Crystal record: CdMnTe2 (P-4m2)

The starting structure is that of CdTe (F-43m), with 1/2 of the Cd replaced by Mn in one ordered arrangement.

The geometry is from PBE (VASP, 500 eV cutoff) under symmetry constraints. Values from the machine-learned potential MACE-MPA-0 follow a separate relaxation.

Computing times, on virtual CPUs of a shared server
Method | k-points | One run
PBE (VASP) | 7×7×7 | 3.1 min on 6 CPUs
MACE-MPA-0 | n/a | under 1 s on 1 CPU
One run is the wall time to compute the 8-atom cell from scratch, at fixed geometry with those k-points, plus any analysis of its bands, orbitals and charges, which differs between methods.

Spin-orbit coupling is left out of the properties listed below, though the crystal holds Te. The formation energy's elemental references include antiferromagnetic fcc Mn. Bulk CdMnTe2 was computed with one antiparallel order, which can lower its symmetry. At its relaxed geometry under PBE, the parallel order ends about 120 meV per magnetic atom higher, and no other order was tried.

The crystal is tetragonal (P-4m2). Its 8-atom cell in POSCAR format:
CdMnTe2
1.0
-4.5596 -4.5596 0
-4.5596 4.5596 0
-4.5596 0 -6.4302
Mn Cd Te
2 2 4
Direct
0.75 0.25 0.5
0.25 0.75 0.5
0 0 0
0.5 0.5 0
0.1156 0.6156 0.2689
0.8844 0.8844 0.7311
0.6156 0.1156 0.2689
0.3844 0.3844 0.7311

Method | Band gap (eV) | Formation energy (eV/atom) | Volume per atom (Å³) | Bulk modulus (GPa)
PBE | 1.28 | −0.305 | 33.42 | n/a
MACE-MPA-0 | n/a | −0.323 | 34.82 | 38

In PBE the gap is indirect; the valence edge is mainly Mn d and Te p; the conduction edge is mainly Mn d. Local-orbital PBE in the program CP2K disagrees on the formation energy, giving −0.480 eV/atom. mBJ in the program VASP has no result, as it failed a test of convergence.

The measured band gap is 2.1 eV at 293 K (Caraman et al., 2006; one of 2 reports; on samples of about this composition whose sites are disordered), while PBE gives 1.28 eV.

At 0 K, MACE-MPA-0 finds no imaginary vibration in a supercell of 64 atoms.